Relaxed structures: Sc2InGaO6

In Sc2InGaO6, one Ga atom in 4 was replaced by Cd or Sn. All runs used one cell of 40 atoms, in which the atoms and the lattice relaxed.

Cd substituting for Ga in Sc2InGaO6 (R3), 1 in 4, spin-polarized, relaxed in PBE (VASP):
{"group": "R3", "cell": {"a": 10.746, "c": 14.507}, "sites": [["Cd", "3a", 0, 0, 0.3935], ["Ga", "9b", 0.1663, 0.8327, 0.7299], ["In", "3a", 0, 0, 0.61], ["In", "9b", 0.0055, 0.5019, 0.608], ["O", "9b", 0.0045, 0.1604, 0.5051], ["O", "9b", 0.0202, 0.6823, 0.827], ["O", "9b", 0.021, 0.1806, 0.8291], ["O", "9b", 0.0214, 0.3453, 0.3369], ["O", "9b", 0.025, 0.8275, 0.3318], ["O", "9b", 0.1536, 0.6736, 0.3353], ["O", "9b", 0.1575, 0.1398, 0.0006], ["O", "9b", 0.1641, 0.4823, 0.8311], ["Sc", "3a", 0, 0, 0.1054], ["Sc", "3a", 0, 0, 0.8932], ["Sc", "9b", 0.0008, 0.5021, 0.8924], ["Sc", "9b", 0.1682, 0.8311, 0.4389]]}

Sn substituting for Ga in Sc2InGaO6 (R3), 1 in 4, relaxed in PBE (VASP):
{"group": "R3", "cell": {"a": 10.767, "c": 14.434}, "sites": [["Ga", "9b", 0.1677, 0.3356, 0.73], ["In", "3a", 0, 0, 0.6189], ["In", "9b", 0.0038, 0.5007, 0.6102], ["O", "9b", 0.0012, 0.1525, 0.4979], ["O", "9b", 0.02, 0.6813, 0.8284], ["O", "9b", 0.0213, 0.1801, 0.8289], ["O", "9b", 0.0254, 0.8405, 0.3333], ["O", "9b", 0.0256, 0.3494, 0.3349], ["O", "9b", 0.1495, 0.6747, 0.3344], ["O", "9b", 0.1567, 0.1395, 0.001], ["O", "9b", 0.162, 0.4811, 0.8301], ["Sc", "3a", 0, 0, 0.1064], ["Sc", "3a", 0, 0, 0.8947], ["Sc", "9b", 0.1663, 0.8323, 0.2253], ["Sc", "9b", 0.1701, 0.8284, 0.4395], ["Sn", "3a", 0, 0, 0.3986]]}
